Computed properties of SnSiGe2S8 (C2)

SnSiGe2S8 was built from SiO2 (P41212) by replacing 75% of the Si by Ge in an ordered pattern, then replacing O by S, then replacing 33.3% of the Ge by Sn in an ordered pattern.

PBE: plane-wave DFT (GPAW), gave the structure
HSE06@PBE: hybrid DFT (GPAW), at the PBE geometry
PET-OMat-S: machine-learned potential, relaxed for itself

Computing times, on virtual CPUs of a shared server
Method | k-points | One run
PBE (GPAW) | 4×4×3 | 2.8 min on 2 CPUs
r2SCAN+rVV10 (VASP) | 4×4×3 | not given
HSE06@PBE (GPAW) | 2×2×2 | 76 s on 2 CPUs
PET-OMat-S | n/a | under 1 s on 1 CPU
One run is the wall time to compute the 12-atom cell from scratch, at fixed geometry with those k-points, plus any analysis of its bands, orbitals and charges, which differs between methods.

The formation energy's elemental references include the S8 molecule.

Property | Method and value
Band gap (eV) | PBE gives 1.61, HSE06@PBE gives 2.61
Formation energy (eV/atom) | PBE gives −0.349, PET-OMat-S gives −0.356
Volume per atom (Å³) | PBE gives 25.74, PET-OMat-S gives 25.70
Bulk modulus (GPa) | PET-OMat-S gives 17
Harmonic-mean electron mass (m_e) | PBE gives 0.501
Harmonic-mean hole mass (m_e) | PBE gives 0.90

In PBE the gap is direct; the valence edge is mainly S p; the conduction edge is mainly S p and Sn s. PBEsol in the program VASP disagrees on the volume per atom, giving 23.53 Å³.

At 0 K, PET-OMat-S finds no imaginary vibration in a supercell of 48 atoms.

Monoclinic, C2 (No. 5), with a = 8.549 Å, b = 8.503 Å, c = 8.497 Å, β = 90.4°
S 4c (0.004, 0.792, 0.240), 4c (0.006, 0.214, 0.222), 4c (0.301, 0.993, 0.010), 4c (0.224, 0.496, 0.523)
Sn 2b (0, 0.677, 1/2)
Ge 4c (0.169, 0.000, 0.237)
Si 2a (0, 0.332, 0)